Relaxed structures: ScIrCoB2

In ScIrCoB2, every Co atom was replaced by Fe, Ru or Pd. Each began in the structure of ScIrCoB2, and the atoms and the lattice relaxed within its symmetry.

ScIrCoB2 (I-4m2), relaxed in PBEsol:
{"group": "I-4m2", "cell": {"a": 3.599, "c": 8.53}, "sites": [["B", "4e", 0, 0, 0.3849], ["Co", "2d", 0, 0.5, 0.75], ["Ir", "2c", 0, 0.5, 0.25], ["Sc", "2a", 0, 0, 0]]}

ScIrCoB2 (I-4m2), relaxed in r2SCAN+rVV10:
{"group": "I-4m2", "cell": {"a": 3.616, "c": 8.539}, "sites": [["B", "4e", 0, 0, 0.383], ["Co", "2d", 0, 0.5, 0.75], ["Ir", "2c", 0, 0.5, 0.25], ["Sc", "2a", 0, 0, 0]]}

ScIrCoB2 (I-4m2), relaxed in HSE06:
{"group": "I-4m2", "cell": {"a": 3.635, "c": 8.478}, "sites": [["B", "4e", 0, 0, 0.3779], ["Co", "2d", 0, 0.5, 0.75], ["Ir", "2c", 0, 0.5, 0.25], ["Sc", "2a", 0, 0, 0]]}

ScIrFeB2 (I-4m2), spin-polarized, relaxed in PBEsol:
{"group": "I-4m2", "cell": {"a": 3.583, "c": 8.675}, "sites": [["B", "4e", 0, 0, 0.3887], ["Fe", "2d", 0, 0.5, 0.75], ["Ir", "2c", 0, 0.5, 0.25], ["Sc", "2a", 0, 0, 0]]}

ScIrFeB2 (I-4m2), spin-polarized, relaxed in r2SCAN+rVV10:
{"group": "I-4m2", "cell": {"a": 3.555, "c": 9.016}, "sites": [["B", "4e", 0, 0, 0.3978], ["Fe", "2d", 0, 0.5, 0.75], ["Ir", "2c", 0, 0.5, 0.25], ["Sc", "2a", 0, 0, 0]]}

ScIrFeB2 (I-4m2), spin-polarized, relaxed in HSE06:
{"group": "I-4m2", "cell": {"a": 3.556, "c": 9.119}, "sites": [["B", "4e", 0, 0, 0.3998], ["Fe", "2d", 0, 0.5, 0.75], ["Ir", "2c", 0, 0.5, 0.25], ["Sc", "2a", 0, 0, 0]]}

ScIrRuB2 (I-4m2), relaxed in PBEsol:
{"group": "I-4m2", "cell": {"a": 3.798, "c": 8.313}, "sites": [["B", "4e", 0, 0, 0.3829], ["Ir", "2c", 0, 0.5, 0.25], ["Ru", "2d", 0, 0.5, 0.75], ["Sc", "2a", 0, 0, 0]]}

ScIrRuB2 (I-4m2), relaxed in r2SCAN+rVV10:
{"group": "I-4m2", "cell": {"a": 3.817, "c": 8.315}, "sites": [["B", "4e", 0, 0, 0.3813], ["Ir", "2c", 0, 0.5, 0.25], ["Ru", "2d", 0, 0.5, 0.75], ["Sc", "2a", 0, 0, 0]]}

ScIrRuB2 (I-4m2), relaxed in HSE06:
{"group": "I-4m2", "cell": {"a": 3.857, "c": 8.182}, "sites": [["B", "4e", 0, 0, 0.373], ["Ir", "2c", 0, 0.5, 0.25], ["Ru", "2d", 0, 0.5, 0.75], ["Sc", "2a", 0, 0, 0]]}

ScIrPdB2 (I-4m2), relaxed in PBEsol:
{"group": "I-4m2", "cell": {"a": 3.73, "c": 8.647}, "sites": [["B", "4e", 0, 0, 0.3941], ["Ir", "2c", 0, 0.5, 0.25], ["Pd", "2d", 0, 0.5, 0.75], ["Sc", "2a", 0, 0, 0]]}

ScIrPdB2 (I-4m2), relaxed in r2SCAN+rVV10:
{"group": "I-4m2", "cell": {"a": 3.745, "c": 8.662}, "sites": [["B", "4e", 0, 0, 0.3944], ["Ir", "2c", 0, 0.5, 0.25], ["Pd", "2d", 0, 0.5, 0.75], ["Sc", "2a", 0, 0, 0]]}

ScIrPdB2 (I-4m2), relaxed in HSE06:
{"group": "I-4m2", "cell": {"a": 3.745, "c": 8.647}, "sites": [["B", "4e", 0, 0, 0.3937], ["Ir", "2c", 0, 0.5, 0.25], ["Pd", "2d", 0, 0.5, 0.75], ["Sc", "2a", 0, 0, 0]]}

ScIrPdB2 (I-4m2), held on the lattice of ScIrCoB2, relaxed in r2SCAN:
{"group": "I-4m2", "cell": {"a": 3.625, "c": 8.56}, "sites": [["B", "4e", 0, 0, 0.3966], ["Ir", "2c", 0, 0.5, 0.25], ["Pd", "2d", 0, 0.5, 0.75], ["Sc", "2a", 0, 0, 0]]}

ScIrPdB2 (I-4m2), held on the lattice of ScIrCoB2, relaxed in PBEsol:
{"group": "I-4m2", "cell": {"a": 3.599, "c": 8.53}, "sites": [["B", "4e", 0, 0, 0.3966], ["Ir", "2c", 0, 0.5, 0.25], ["Pd", "2d", 0, 0.5, 0.75], ["Sc", "2a", 0, 0, 0]]}

ScIrPdB2 (I-4m2), held on the lattice of ScIrCoB2, relaxed in r2SCAN+rVV10:
{"group": "I-4m2", "cell": {"a": 3.616, "c": 8.539}, "sites": [["B", "4e", 0, 0, 0.3967], ["Ir", "2c", 0, 0.5, 0.25], ["Pd", "2d", 0, 0.5, 0.75], ["Sc", "2a", 0, 0, 0]]}

ScIrPdB2 (I-4m2), held on the lattice of ScIrCoB2, relaxed in HSE06:
{"group": "I-4m2", "cell": {"a": 3.635, "c": 8.478}, "sites": [["B", "4e", 0, 0, 0.3956], ["Ir", "2c", 0, 0.5, 0.25], ["Pd", "2d", 0, 0.5, 0.75], ["Sc", "2a", 0, 0, 0]]}
